Orthorhombic CdGe2SiP4 from first principles

This crystal was built from AgGe2SiP4 (Fmm2) by replacing Ag by Cd.

We optimised the atoms and lattice with plane-wave r2SCAN in our DFT code, keeping the symmetry. For comparison we relaxed it with PBEsol (our DFT code).

Computing times, on virtual CPUs of a shared AMD EPYC server
Method | k-points | One run
r2SCAN (our DFT code) | 8×8×8 | 2.2 min on 1 CPU
r2SCAN (GPAW) | 8×8×8 | not given
PBEsol (our DFT code) | 8×8×8 | 77 s on 1 CPU
HSE06 (our DFT code) | 7×7×7 | 81 s on 6 CPUs
One run is the wall time to compute the 8-atom cell from scratch, at fixed geometry with those k-points, plus any analysis of its bands, orbitals and charges, which differs between methods.

The cell's proportions changed by 23% as it relaxed. The formation energy's elemental references include orthorhombic P. The density of states is a broadened average over interpolated bands, and can be 20% or more from the value at the Fermi level itself.

The crystal is orthorhombic (Fmm2). Its primitive cell in extended XYZ format, in Å:
8
Lattice="0 4.5419 4.6912 3.8406 0 4.6912 3.8406 4.5419 0" pbc="T T T"
Si 3.841 4.542 4.662
P 3.841 6.574 5.73
P 3.841 2.509 5.73
P 2.084 4.542 3.281
P 5.597 4.542 3.281
Ge 1.92 2.271 2.488
Ge 5.761 6.813 7.179
Cd 3.841 4.542 0.055

Property | Method and value
Formation energy (eV/atom) | r2SCAN gives −0.047, PBEsol gives −0.036
Volume per atom (Å³) | r2SCAN gives 20.46, PBEsol gives 19.79
Bulk modulus (GPa) | PBEsol gives 58
Density of states at E_F (states/eV per atom) | r2SCAN gives 0.08, PBEsol gives 0.13
Shear modulus (GPa) | PBEsol gives 32
Debye temperature from elasticity (K) | PBEsol gives 335
Highest phonon at Γ (cm⁻¹) | PBEsol gives 478

It has no band gap in r2SCAN. SOGGA in the program VASP has no result, as it relaxes the crystal to another structure. The machine-learned potential SevenNet-0 has no result, as it relaxes the crystal to another structure.

At 0 K, PBEsol finds an imaginary vibration in a supercell of 64 atoms, which may only come from too few k-points.